MnPtO4 (P-1)

MnPtO4 was built from MnPdO4 (C2/m) by replacing Pd by Pt.

How was it computed?
Structure relaxed by r2SCAN+rVV10 in our DFT code. Also run on that structure: the hybrid HSE06 (our DFT code). Relaxed separately: rVV10 (our DFT code).

Computing times, on virtual CPUs of a shared AMD EPYC server
Method | k-points | One run
r2SCAN+rVV10 (our DFT code) | 5×5×5 | 75 s on 2 CPUs
rVV10 (our DFT code) | 5×5×5 | 1.9 min on 1 CPU
r2SCAN (our DFT code) | 5×5×5 | 77 s on 1 CPU
TASK (VASP) | 5×5×5 | not given
HSE06 (our DFT code) | 3×3×3 | 2 min on 1 CPU
r2SCANh (VASP) | 3×3×3 | not given
PBEsol+DMFT (w2dynamics) | 12×8×12 | not given
One run is the wall time to compute the 12-atom cell from scratch, at fixed geometry with those k-points, plus any analysis of its bands, orbitals and charges, which differs between methods. DMFT's k-points and times are for primitive cells, which can have fewer atoms, and one run covers its bands and all the iterations of its loop.

To within 0.02 Å, the relaxed crystal has the higher symmetry C2/m. In a test of crystals so near a higher symmetry, about one in twenty had stopped over 1 meV per atom short of its minimum. Spin-orbit coupling is left out of the properties listed below, though the crystal holds Pt. The formation energy's elemental references include antiferromagnetic fcc Mn. Bulk MnPtO4 was computed with one antiparallel order, which can lower its symmetry. At its relaxed geometry under rVV10, the parallel order ends about 15 meV per magnetic atom higher, and no other order was tried.

What does the calculation predict?
Property | Method and value
Band gap (eV) | r2SCAN+rVV10 gives 1.15, HSE06 gives 2.25, rVV10 gives 0.81
Formation energy (eV/atom) | r2SCAN+rVV10 gives −1.262, rVV10 gives −1.166
Volume per atom (Å³) | r2SCAN+rVV10 gives 10.98, rVV10 gives 11.42
Bulk modulus (GPa) | rVV10 gives 76

In r2SCAN+rVV10 the valence edge is mainly O p and Pt d; the conduction edge is mainly Mn d. Dynamical mean-field theory (PBEsol+DMFT in w2dynamics; U = 6.8 eV and J = 0.76 eV on Mn d; a static U of 8 eV on O p) describes the paramagnet at 600 K. Such results depend on U and J, and a gap is typically 0.6 eV off. The paramagnet is an insulator, whose states are 11% Mn d just below the gap and 69% just above. It has a gap of about 1.6 eV and unscreened d moments of up to 3.0 μB.

What is known of its stability?
At 0 K, r2SCAN+rVV10 finds no imaginary vibration at the zone centre.

Where are the atoms?
The crystal is triclinic (P-1). Its 12-atom cell in POSCAR format:
MnPtO4
1.0
-4.9774 1.4916 0.31
-2.5883 -1.4906 -4.2778
0.0005 -5.9642 0.0002
O Mn Pt
8 2 2
Direct
0.5697 0.2061 0.3409
0.4303 0.7939 0.6591
0.9571 0.2624 0.1737
0.0429 0.7376 0.8263
0.5697 0.2061 0.8409
0.4303 0.7939 0.1591
0.9571 0.2624 0.6737
0.0429 0.7376 0.3263
0 0 0
0 0 0.5
0.5 0.5 0
0.5 0.5 0.5